Relaxed structures: SnSi2Ge3

In SnSi2Ge3, one Sn atom in 4 was replaced by Al, V or Bi. All runs used one cell of 24 atoms, in which the atoms and the lattice relaxed.

SnSi2Ge3 (P3m1), relaxed in PBE (VASP):
{"group": "P3m1", "cell": {"a": 4.101, "c": 10.074}, "sites": [["Ge", "1a", 0, 0, 0.2673], ["Ge", "1b", "1/3", "2/3", 0.5834], ["Ge", "1c", "2/3", "1/3", 0.8975], ["Si", "1b", "1/3", "2/3", 0.3419], ["Si", "1c", "2/3", "1/3", 0.6585], ["Sn", "1a", 0, 0, 0.0014]]}

Al substituting for Sn in SnSi2Ge3 (P3m1), 1 in 4, relaxed in PBE (VASP):
{"group": "P3m1", "cell": {"a": 8.093, "c": 10.108}, "sites": [["Al", "1a", 0, 0, 0.0092], ["Ge", "1a", 0, 0, 0.2574], ["Ge", "1b", "1/3", "2/3", 0.8978], ["Ge", "1c", "2/3", "1/3", 0.585], ["Ge", "3d", 0.0002, 0.5001, 0.2665], ["Ge", "3d", 0.1665, 0.333, 0.5812], ["Ge", "3d", 0.3115, 0.1558, 0.898], ["Si", "1b", "1/3", "2/3", 0.6594], ["Si", "1c", "2/3", "1/3", 0.344], ["Si", "3d", 0.1651, 0.3302, 0.341], ["Si", "3d", 0.3323, 0.1661, 0.6608], ["Sn", "3d", 0.5038, 0.0076, 0.0015]]}

V substituting for Sn in SnSi2Ge3 (P3m1), 1 in 4, spin-polarized, relaxed in PBE (VASP):
{"group": "P3m1", "cell": {"a": 8.046, "c": 10.178}, "sites": [["Ge", "1a", 0, 0, 0.263], ["Ge", "1b", "1/3", "2/3", 0.8995], ["Ge", "1c", "2/3", "1/3", 0.5825], ["Ge", "3d", 0.0007, 0.5004, 0.2669], ["Ge", "3d", 0.1675, 0.335, 0.5819], ["Ge", "3d", 0.2997, 0.1498, 0.8932], ["Si", "1b", "1/3", "2/3", 0.6628], ["Si", "1c", "2/3", "1/3", 0.3431], ["Si", "3d", 0.1655, 0.331, 0.3429], ["Si", "3d", 0.3335, 0.1668, 0.6576], ["Sn", "3d", 0.5043, 0.0087, 0.0025], ["V", "1a", 0, 0, 0.0145]]}

Bi substituting for Sn in SnSi2Ge3 (P3m1), 1 in 4, relaxed in PBE (VASP):
{"group": "P3m1", "cell": {"a": 8.227, "c": 10.171}, "sites": [["Bi", "1a", 0, 0, 0.0014], ["Ge", "1a", 0, 0, 0.281], ["Ge", "1b", "1/3", "2/3", 0.8957], ["Ge", "1c", "2/3", "1/3", 0.5813], ["Ge", "3d", 0.1672, 0.3343, 0.5836], ["Ge", "3d", 0.3469, 0.1734, 0.8922], ["Ge", "3d", 0.5003, 0.0006, 0.2686], ["Si", "1b", "1/3", "2/3", 0.6587], ["Si", "1c", "2/3", "1/3", 0.3418], ["Si", "3d", 0.1681, 0.3361, 0.344], ["Si", "3d", 0.3337, 0.1668, 0.6549], ["Sn", "3d", 0.0039, 0.5019, 0.0034]]}
